Relaxed structures from a DFT study of Ce on Y's site in Y2O3 (Ia-3)

They can include metastable forms and reference structures, such as a clean host or a free molecule. Learned potentials proposed many of the starting structures, and made any amorphous part.

A periodic cell (CeO48Y31, charge -1, net moment 2 μB), relaxed in DD-RSH-CAM:
80
Lattice="0 0 -10.6087 0 10.6087 0 10.6087 0 0" pbc="T T T"
Y 5.288 0.004 -10.607
Y 0.003 5.289 -10.607
Y 2.678 8.275 -10.596
O 3.791 1.383 -9.553
O 6.773 3.933 -9.561
O 1.494 6.654 -9.551
O 9.048 9.182 -9.407
O 9.462 1.536 -9.2
O 1.057 3.792 -9.227
O 6.342 6.79 -9.227
O 4.264 9.128 -9.212
O 6.654 1.059 -9.116
O 3.921 4.259 -9.134
O 9.232 6.333 -9.134
O 1.399 9.463 -9.076
Y 5.29 2.653 -8.307
Y 10.595 7.927 -8.267
Y 2.305 5.291 -7.958
Y 7.603 5.319 -7.973
Y 2.993 10.593 -7.955
Y 8.271 0.017 -7.927
Y 10.592 2.658 -7.613
Y 5.309 7.955 -7.607
O 1.383 1.059 -6.819
O 9.22 4.272 -6.789
O 3.919 6.345 -6.789
O 6.676 9.563 -6.771
O 4.259 1.477 -6.69
O 6.344 3.822 -6.691
O 1.05 6.773 -6.677
O 9.566 9.124 -6.671
O 1.477 3.922 -6.35
O 6.786 6.687 -6.355
O 9.127 1.4 -6.343
O 3.821 9.221 -6.34
Y 0.003 0.003 -5.322
Y 5.316 -0.001 -5.291
Y 2.653 2.305 -5.32
Y 7.953 3.005 -5.3
Y 5.305 5.306 -5.305
Y 10.607 5.32 -5.293
Y 2.638 7.604 -5.292
Y 7.962 8.318 -5.303
O 6.788 1.384 -4.268
O 3.821 3.92 -4.265
O 9.115 6.702 -4.253
O 1.477 9.233 -4.28
O 1.059 1.496 -3.958
O 9.562 3.841 -3.934
O 4.256 6.787 -3.924
O 6.357 9.116 -3.908
O 9.219 9.606 -3.91
O 3.933 1.05 -3.837
O 6.686 4.256 -3.823
O 1.384 6.342 -3.822
Y 5.318 2.638 -3.006
Y 10.549 8.011 -2.958
Y 3.004 5.31 -2.656
Y 2.34 10.595 -2.682
Y 8.316 5.307 -2.647
Y 7.653 10.549 -2.6
Y 0.017 2.684 -2.341
Y 5.306 7.964 -2.292
O 9.183 1.203 -1.569
O 1.399 4.267 -1.482
O 6.702 6.358 -1.494
O 3.94 9.569 -1.487
O 6.334 1.477 -1.377
O 4.27 3.821 -1.389
O 9.605 6.7 -1.391
O 1.206 9.042 -1.437
O 1.527 1.405 -1.149
O 9.124 3.938 -1.043
O 3.838 6.678 -1.047
O 6.701 9.22 -1.004
Y 8.011 7.654 -0.062
Ce 10.521 10.529 -0.082
Y 7.931 2.341 -0.014
Y 2.655 2.995 -0.018
Y 5.319 5.318 -0.003
